Relaxed structures: TaS2

Sheets with different numbers of (0001) layers were taken from layered TaS2, stacked as in the bulk. Each sheet stands free in vacuum, and its atoms and in-plane lattice relaxed.

A sheet of TaS2 (P63/mmc), 1 layer, relaxed in rVV10 (Quantum ESPRESSO):
3
Lattice="3.3614 0 0 -1.6807 2.9111 0 0 0 16.1507" pbc="T T F"
S 1.681 0.97 6.501
Ta 0 0 8.075
S 1.681 0.97 9.65

A sheet of TaS2 (P63/mmc), 1 layer, relaxed in LDA (our DFT code):
3
Lattice="3.2741 0 0 -1.637 2.8354 0 0 0 16.1507" pbc="T T F"
S 1.637 0.945 6.526
Ta 0 0 8.075
S 1.637 0.945 9.625

A sheet of TaS2 (P63/mmc), 2 layers, relaxed in r2SCAN+D3(BJ) (our DFT code):
6
Lattice="3.3225 0 0 -1.6613 2.8774 0 0 0 22.2217" pbc="T T F"
S 1.661 0.959 6.527
Ta 0 0 8.083
S 1.661 0.959 9.631
S 0 1.918 12.591
Ta 0 0 14.138
S 0 1.918 15.695

A sheet of TaS2 (P63/mmc), 2 layers, relaxed in rVV10 (Quantum ESPRESSO):
6
Lattice="3.3602 0 0 -1.6801 2.91 0 0 0 22.2217" pbc="T T F"
S 1.68 0.97 6.498
Ta 0 0 8.078
S 1.68 0.97 9.649
S 0 1.94 12.573
Ta 0 0 14.144
S 0 1.94 15.724

A sheet of TaS2 (P63/mmc), 2 layers, relaxed in LDA (our DFT code):
6
Lattice="3.2713 0 0 -1.6357 2.8331 0 0 0 22.2217" pbc="T T F"
S 1.636 0.944 6.666
Ta 0 0 8.223
S 1.636 0.944 9.768
S 0 1.889 12.454
Ta 0 0 13.999
S 0 1.889 15.556

A sheet of TaS2 (P63/mmc), 3 layers, relaxed in r2SCAN+D3(BJ) (our DFT code):
9
Lattice="3.3214 0 0 -1.6607 2.8764 0 0 0 28.2927" pbc="T T F"
S 1.661 0.959 6.534
Ta 0 0 8.092
S 1.661 0.959 9.639
S 0 1.918 12.595
Ta 0 0 14.146
S 0 1.918 15.697
S 1.661 0.959 18.654
Ta 0 0 20.201
S 1.661 0.959 21.759

A sheet of TaS2 (P63/mmc), 3 layers, relaxed in rVV10 (Quantum ESPRESSO):
9
Lattice="3.3602 0 0 -1.6801 2.91 0 0 0 28.2927" pbc="T T F"
S 1.68 0.97 6.501
Ta 0 0 8.081
S 1.68 0.97 9.652
S 0 1.94 12.571
Ta 0 0 14.146
S 0 1.94 15.721
S 1.68 0.97 18.641
Ta 0 0 20.211
S 1.68 0.97 21.792

A sheet of TaS2 (P63/mmc), 3 layers, relaxed in LDA (our DFT code):
9
Lattice="3.2708 0 0 -1.6354 2.8326 0 0 0 28.2927" pbc="T T F"
S 1.635 0.944 6.801
Ta 0 0 8.36
S 1.635 0.944 9.905
S 0 1.888 12.595
Ta 0 0 14.146
S 0 1.888 15.698
S 1.635 0.944 18.388
Ta 0 0 19.933
S 1.635 0.944 21.491

A sheet of TaS2 (P63/mmc), 4 layers, relaxed in r2SCAN+D3(BJ) (our DFT code):
12
Lattice="3.3208 0 0 -1.6604 2.8759 0 0 0 34.3637" pbc="T T F"
S 1.66 0.959 6.544
Ta 0 0 8.102
S 1.66 0.959 9.65
S 0 1.917 12.606
Ta 0 0 14.158
S 0 1.917 15.708
S 1.66 0.959 18.655
Ta 0 0 20.206
S 1.66 0.959 21.758
S 0 1.917 24.714
Ta 0 0 26.261
S 0 1.917 27.819

A sheet of TaS2 (P63/mmc), 4 layers, relaxed in rVV10 (Quantum ESPRESSO):
12
Lattice="3.3601 0 0 -1.68 2.9099 0 0 0 34.3637" pbc="T T F"
S 1.68 0.97 6.502
Ta 0 0 8.082
S 1.68 0.97 9.653
S 0 1.94 12.574
Ta 0 0 14.149
S 0 1.94 15.724
S 1.68 0.97 18.64
Ta 0 0 20.214
S 1.68 0.97 21.79
S 0 1.94 24.711
Ta 0 0 26.282
S 0 1.94 27.862

A sheet of TaS2 (P63/mmc), 4 layers, relaxed in LDA (our DFT code):
12
Lattice="3.2703 0 0 -1.6352 2.8322 0 0 0 34.3637" pbc="T T F"
S 1.635 0.944 6.936
Ta 0 0 8.495
S 1.635 0.944 10.04
S 0 1.888 12.729
Ta 0 0 14.282
S 0 1.888 15.833
S 1.635 0.944 18.53
Ta 0 0 20.082
S 1.635 0.944 21.634
S 0 1.888 24.324
Ta 0 0 25.869
S 0 1.888 27.428
